CsVAs2Se7 (C2)

CsVAs2Se7 was modelled from CsVP2S7 (C2) by replacing P by As, then replacing S by Se.

How was it computed?
The geometry is from PBEsol (VASP, 520 eV cutoff) under symmetry constraints. Values from the machine-learned potential MACE-MPA-0 and r2SCAN (VASP) follow a separate relaxation.

Computing times, on virtual CPUs of a shared Intel Xeon server
Method | k-points | One run
PBEsol (VASP) | 5×5×5 | not given
r2SCAN (VASP) | 5×5×5 | not given
OFR2 (VASP) | 5×5×5 | not given
MACE-MPA-0 | n/a | under 1 s on 1 CPU
PBEsol+DMFT (w2dynamics) | 6×6×6 | 25 min on 8 CPUs
One run is the wall time to compute the 11-atom cell from scratch, at fixed geometry with those k-points, plus any analysis of its bands, orbitals and charges, which differs between methods. DMFT's k-points and times are for primitive cells, which can have fewer atoms, and one run covers its bands and all the iterations of its loop.

A machine-learned potential finds that this structure, once disturbed, distorts and gains at least 39 meV per atom. The density of states is a broadened average over interpolated bands, and can be 20% or more from the value at the Fermi level itself.

Where are the atoms?
data_CsVAs2Se7
_symmetry_space_group_name_H-M 'C2'
_symmetry_Int_Tables_number 5
_cell_length_a 9.503
_cell_length_b 9.656
_cell_length_c 7.142
_cell_angle_alpha 90
_cell_angle_beta 102.73
_cell_angle_gamma 90
loop_
_atom_site_label
_atom_site_fract_x
_atom_site_fract_y
_atom_site_fract_z
As1 0.1721 0.2452 0.56
Se1 0 0.0499 0.5
Se2 0.0551 0.4183 0.7299
Se3 0.1124 0.6677 0.2224
Se4 0.3089 0.2475 0.3093
V1 0 0.6123 0.5
Cs1 0 0.0198 0

What does the calculation predict?
Property | Method and value
Band gap (eV) | PBEsol gives 0.00, r2SCAN gives 0.15
Formation energy (eV/atom) | PBEsol gives −0.347, MACE-MPA-0 gives −0.389, r2SCAN gives −0.447
Volume per atom (Å³) | PBEsol gives 29.06, MACE-MPA-0 gives 32.48, r2SCAN gives 31.47
Density of states within 0.4 eV of E_F (states/eV per atom) | PBEsol gives 0.29

It has no band gap in PBEsol, and the states at the Fermi level are mainly Se p and V d. The hybrid HSE06 in the program VASP has no result, as it failed a test of convergence. Dynamical mean-field theory (PBEsol+DMFT in w2dynamics; U = 5.8 eV and J = 0.64 eV on V d; a static U of 2 eV on As p and 3 eV on Se p) describes the paramagnet at 600 K. Such results depend on U and J, and some true Mott insulators stay metals. The paramagnet is a semimetal, or has a gap too narrow to survive at this temperature. It has no large unscreened d moment.

What is known of its stability?
At 0 K, MACE-MPA-0 finds a vibration that is very soft or unstable.